Computed properties of Hf2CO (P4/mmm)

This crystal was modelled from ZrC (Fm-3m) by replacing 50% of the C by O in an ordered pattern, then replacing Zr by Hf.

How was it computed?
r2SCAN: meta-GGA DFT (our DFT code), gave the structure
HSE06: hybrid DFT (our DFT code), relaxed for itself
PBEsol: plane-wave DFT (our DFT code), relaxed for itself

Computing times, on virtual CPUs of a shared AMD EPYC server
Method | k-points | One run
r2SCAN (our DFT code) | 11×11×8 | 25 s on 1 CPU
r2SCAN (VASP) | 11×11×8 | not given
PBEsol (our DFT code) | 11×11×8 | 22 s on 1 CPU
r2SCAN+SOC (VASP) | 11×11×8 | not given
r2SCAN-L (VASP) | 11×11×8 | not given
r2SCAN+rVV10 (VASP) | 11×11×8 | not given
HSE06 (our DFT code) | 9×9×7 | 43 s on 2 CPUs
HSE06 (VASP) | 10×10×8 | not given
RPA@PBEsol (VASP) | n/a | not given
One run is the wall time to compute the 4-atom cell from scratch, at fixed geometry with those k-points, plus any analysis of its bands, orbitals and charges, which differs between methods. HSE06 (VASP) takes its exact exchange from every second k-point along each axis. The RPA's time for a cell covers about twenty starts of its program, on the primitive cell and several k-meshes, which count as one run.

The formation energy's elemental references include diamond-cubic C. HSE06 tends to make a metal's bands too wide and its moments too large, so a GGA is often nearer to measurement. The density of states is a broadened average over interpolated bands, and can be 20% or more from the value at the Fermi level itself.

Where are the atoms?
The crystal is tetragonal (P4/mmm). Its primitive cell in JSON:
{"lattice_angstrom": [[0.0, -2.2932, -2.2932], [0.0, -2.2932, 2.2932], [-4.5693, 0.0, 0.0]], "species": ["C", "O", "Hf", "Hf"], "fractional": [[0.0, 0.0, 0.5], [0.5, 0.5, 0.0], [0.0, 0.0, 0.0], [0.5, 0.5, 0.5]]}

What does the calculation predict?
Formation energy (eV/atom): r2SCAN gives −1.798, HSE06 gives −1.683, PBEsol gives −1.726
Volume per atom (Å³): r2SCAN gives 12.01, HSE06 gives 11.99, PBEsol gives 11.80
Bulk modulus (GPa): HSE06 gives 250, PBEsol gives 248
Density of states at E_F (states/eV per atom): r2SCAN gives 0.32, HSE06 gives 0.29, PBEsol gives 0.33
Shear modulus (GPa): HSE06 gives 152, PBEsol gives 139
Debye temperature from elasticity (K): HSE06 gives 488, PBEsol gives 465

It has no band gap in r2SCAN, and the states at the Fermi level are mainly Hf d. It has none in HSE06 either.

What is known of its stability?
At 0 K, r2SCAN finds no imaginary vibration at the zone centre. The RPA's numerical error is about 5 meV per atom in a crystal with a clear gap and 15 in one without (40 in a magnetic metal), or at times three times that, so it doesn't resolve smaller differences. In RPA@PBEsol (VASP), at the r2SCAN geometry and so with some strain energy, this crystal's formation energy from the elements is −1.702 eV/atom.